Computed properties of RbLaAsCl (R3m)

This crystal was built from CsLaAsCl (R3m; itself made from RbPrS2 by substitution) by replacing Cs by Rb.

PBEsol: plane-wave DFT (VASP), gave the structure
PBE0@PBE: hybrid DFT (GPAW), at the PBEsol geometry
PET-OMAD-S: machine-learned potential, relaxed for itself

Computing times, on virtual CPUs of a shared server
Method | k-points | One run
PBEsol (VASP) | 8×8×8 | not given
PBE0@PBE (GPAW) | 4×4×4 | 8.4 min on 2 CPUs
PET-OMAD-S | n/a | under 1 s on 1 CPU
One run is the wall time to compute the 4-atom cell from scratch, at fixed geometry with those k-points, plus any analysis of its bands, orbitals and charges, which differs between methods.

Band gap (eV): PBEsol gives 1.71, PBE0@PBE gives 3.34
Formation energy (eV/atom): PBEsol gives −1.479, PET-OMAD-S gives −1.452
Volume per atom (Å³): PBEsol gives 32.78, PET-OMAD-S gives 32.52
Bulk modulus (GPa): PET-OMAD-S gives 29
Harmonic-mean electron mass (m_e): PBEsol gives 1.009

In PBEsol the gap is direct; the valence edge is mainly As p and La d; the conduction edge is mainly La d and La f.

At 0 K, PET-OMAD-S finds no imaginary vibration in a supercell of 16 atoms.

The crystal is trigonal (R3m). Its primitive cell in POSCAR format:
RbLaAsCl
1.0
-4.432 0 0
2.216 3.8382 0
2.216 -1.2794 -7.708
Cl As Rb La
1 1 1 1
Direct
0.4758 0.2379 0.7138
0.535 0.7675 0.3025
0.0047 0.0024 0.0071
0.9844 0.4922 0.4766

Rb has 3 As at 3.43 and 3 Cl at 3.41 Å; La has 3 As at 2.89 and 3 Cl at 3.14 Å.